Relaxed structures: TaPt2Te6

Hydrostatic pressure was applied to TaPt2Te6. The atoms and the lattice relaxed at each pressure.

TaPt2Te6 (C2/m), unstable to distortion according to a learned potential, relaxed in LDA (SIESTA):
{"group": "C2/m", "cell": {"a": 20.228, "b": 3.912, "c": 5.791, "beta": 90.16}, "sites": [["Pt", "4i", 0.166, 0.5, 0.9912], ["Ta", "2a", 0, 0, 0], ["Te", "4i", 0.055, 0.5, 0.7167], ["Te", "4i", 0.1138, 0, 0.2597], ["Te", "4i", 0.2243, 0, 0.747]]}

TaPt2Te6 (C2/m), at 1.5 GPa, relaxed in r2SCAN+D3(BJ) (VASP):
{"group": "C2/m", "cell": {"a": 20.429, "b": 3.929, "c": 5.785, "beta": 90.18}, "sites": [["Pt", "4i", 0.1676, 0.5, 0.9895], ["Ta", "2a", 0, 0, 0], ["Te", "4i", 0.0561, 0.5, 0.7193], ["Te", "4i", 0.1147, 0, 0.2528], ["Te", "4i", 0.2244, 0, 0.7517]]}

TaPt2Te6 (C2/m), at 1.5 GPa, relaxed in rev-vdW-DF2 (VASP):
{"group": "C2/m", "cell": {"a": 20.523, "b": 3.944, "c": 5.74, "beta": 90.3}, "sites": [["Pt", "4i", 0.1671, 0.5, 0.9903], ["Ta", "2a", 0, 0, 0], ["Te", "4i", 0.0557, 0.5, 0.7155], ["Te", "4i", 0.1144, 0, 0.2581], ["Te", "4i", 0.2242, 0, 0.7463]]}

TaPt2Te6 (C2/m), at 1.5 GPa, relaxed in LDA (SIESTA):
{"group": "C2/m", "cell": {"a": 20.142, "b": 3.893, "c": 5.697, "beta": 90.16}, "sites": [["Pt", "4i", 0.1659, 0.5, 0.9913], ["Ta", "2a", 0, 0, 0], ["Te", "4i", 0.055, 0.5, 0.7128], ["Te", "4i", 0.1139, 0, 0.2641], ["Te", "4i", 0.2243, 0, 0.7421]]}

TaPt2Te6 (C2/m), at 3 GPa, relaxed in r2SCAN+D3(BJ) (VASP):
{"group": "C2/m", "cell": {"a": 20.368, "b": 3.911, "c": 5.666, "beta": 90.21}, "sites": [["Pt", "4i", 0.1675, 0.5, 0.9896], ["Ta", "2a", 0, 0, 0], ["Te", "4i", 0.0561, 0.5, 0.7147], ["Te", "4i", 0.1146, 0, 0.2575], ["Te", "4i", 0.2243, 0, 0.7458]]}

TaPt2Te6 (C2/m), at 3 GPa, relaxed in rev-vdW-DF2 (VASP):
{"group": "C2/m", "cell": {"a": 20.432, "b": 3.924, "c": 5.652, "beta": 90.3}, "sites": [["Pt", "4i", 0.167, 0.5, 0.9905], ["Ta", "2a", 0, 0, 0], ["Te", "4i", 0.0557, 0.5, 0.7119], ["Te", "4i", 0.1143, 0, 0.2623], ["Te", "4i", 0.2242, 0, 0.7416]]}

TaPt2Te6 (C2/m), at 3 GPa, relaxed in LDA (SIESTA):
{"group": "C2/m", "cell": {"a": 20.049, "b": 3.877, "c": 5.626, "beta": 90.12}, "sites": [["Pt", "4i", 0.1657, 0.5, 0.9914], ["Ta", "2a", 0, 0, 0], ["Te", "4i", 0.055, 0.5, 0.7097], ["Te", "4i", 0.1139, 0, 0.2677], ["Te", "4i", 0.2243, 0, 0.7384]]}

TaPt2Te6 (C2/m), at 4.5 GPa, relaxed in r2SCAN+D3(BJ) (VASP):
{"group": "C2/m", "cell": {"a": 20.305, "b": 3.894, "c": 5.579, "beta": 90.24}, "sites": [["Pt", "4i", 0.1675, 0.5, 0.9898], ["Ta", "2a", 0, 0, 0], ["Te", "4i", 0.0561, 0.5, 0.7114], ["Te", "4i", 0.1146, 0, 0.2613], ["Te", "4i", 0.2242, 0, 0.7413]]}

TaPt2Te6 (C2/m), at 4.5 GPa, relaxed in rev-vdW-DF2 (VASP):
{"group": "C2/m", "cell": {"a": 20.337, "b": 3.904, "c": 5.586, "beta": 90.29}, "sites": [["Pt", "4i", 0.1668, 0.5, 0.9908], ["Ta", "2a", 0, 0, 0], ["Te", "4i", 0.0557, 0.5, 0.709], ["Te", "4i", 0.1143, 0, 0.2658], ["Te", "4i", 0.2242, 0, 0.7379]]}

TaPt2Te6 (C2/m), at 4.5 GPa, relaxed in LDA (SIESTA):
{"group": "C2/m", "cell": {"a": 19.959, "b": 3.861, "c": 5.571, "beta": 90.08}, "sites": [["Pt", "4i", 0.1656, 0.5, 0.9916], ["Ta", "2a", 0, 0, 0], ["Te", "4i", 0.0551, 0.5, 0.7073], ["Te", "4i", 0.1139, 0, 0.2706], ["Te", "4i", 0.2244, 0, 0.7354]]}
